Relaxed structures: La2O2Se

In La2O2Se, one Se atom in 6 was replaced by S or As. All runs used one cell of 30 atoms, in which the atoms and the lattice relaxed.

La2O2Se (P-3m1), relaxed in PBE (VASP):
{"group": "P-3m1", "cell": {"a": 4.098, "c": 7.183}, "sites": [["La", "2d", "1/3", "2/3", 0.7116], ["O", "2d", "1/3", "2/3", 0.376], ["Se", "1a", 0, 0, 0]]}

S substituting for Se in La2O2Se (P-3m1), 1 in 6, relaxed in PBE (VASP):
{"group": "P-31m", "cell": {"a": 7.089, "c": 14.292}, "sites": [["La", "6k", 0, 0.3301, 0.858], ["La", "6k", 0, 0.3337, 0.3549], ["O", "6k", 0, 0.3325, 0.6892], ["O", "6k", 0, 0.3338, 0.1861], ["S", "1a", 0, 0, 0], ["Se", "1b", 0, 0, 0.5], ["Se", "2c", "1/3", "2/3", 0], ["Se", "2d", "1/3", "2/3", 0.5]]}

As substituting for Se in La2O2Se (P-3m1), 1 in 6, spin-polarized, relaxed in PBE (VASP):
{"group": "P-31m", "cell": {"a": 7.083, "c": 14.489}, "sites": [["As", "1a", 0, 0, 0], ["La", "6k", 0, 0.3326, 0.8534], ["La", "6k", 0, 0.3334, 0.3568], ["O", "6k", 0, 0.3327, 0.6866], ["O", "6k", 0, 0.3342, 0.19], ["Se", "1b", 0, 0, 0.5], ["Se", "2c", "1/3", "2/3", 0], ["Se", "2d", "1/3", "2/3", 0.5]]}
